Computed properties of BaAuSe2 (P63/mmc)

BaAuSe2 was built from BaAuO2 (P63/mmc) by replacing O by Se.

Structure relaxed by PBEsol in our DFT code. Relaxed separately: the hybrid HSE06 (our DFT code), r2SCAN (our DFT code) and MS1 (VASP).

Computing times, on virtual CPUs of a shared AMD EPYC server
Method | k-points | One run
PBEsol (our DFT code) | 9×9×3 | 53 s on 1 CPU
r2SCAN (our DFT code) | 9×9×3 | 46 s on 1 CPU
MS1 (VASP) | 9×9×3 | not given
HSE06 (our DFT code) | 7×7×3 | 46 s on 8 CPUs
HSEsol (our DFT code) | 7×7×3 | 37 s on 8 CPUs
One run is the wall time to compute the 8-atom cell from scratch, at fixed geometry with those k-points, plus any analysis of its bands, orbitals and charges, which differs between methods.

A machine-learned potential finds that this structure, once disturbed, distorts and gains at least 143 meV per atom. HSE06 tends to make a metal's bands too wide and its moments too large, so a GGA is often nearer to measurement. MS1 is a meta-GGA “made simple”, with one fitted parameter. The density of states is a broadened average over interpolated bands, and can be 20% or more from the value at the Fermi level itself.

The crystal is hexagonal (P63/mmc). Its primitive cell in fractional coordinates:
a, b, c = 5.383, 5.383, 13.018 Å; α, β, γ = 90°, 90°, 120°
Se 0.3333 0.6667 0.0693
Se 0.6667 0.3333 0.9307
Se 0.6667 0.3333 0.5693
Se 0.3333 0.6667 0.4307
Ba 0 0 0
Ba 0 0 0.5
Au 0.3333 0.6667 0.25
Au 0.6667 0.3333 0.75

Method | Formation energy (eV/atom) | Volume per atom (Å³) | Density of states at E_F (states/eV per atom) | Highest phonon at Γ (cm⁻¹)
PBEsol | −0.751 | 40.84 | 0.75 | 266
HSE06 | −0.876 | 42.86 | 0.78 | 267
r2SCAN | −0.937 | 42.92 | 1.02 | 270
MS1 | −0.887 | 43.43 | 1.02 | n/a

It has no band gap in PBEsol, and the states at the Fermi level are mainly Se p. It has none in HSE06 or HSEsol either. With 11×11×4 k-points in place of 9×9×3, PBEsol gives a density of states at E_F of 0.88 states/eV per atom. The machine-learned potential SevenNet-l3i5 has no result, as it relaxes the crystal to another structure.

At 0 K, PBEsol finds it unstable against strain.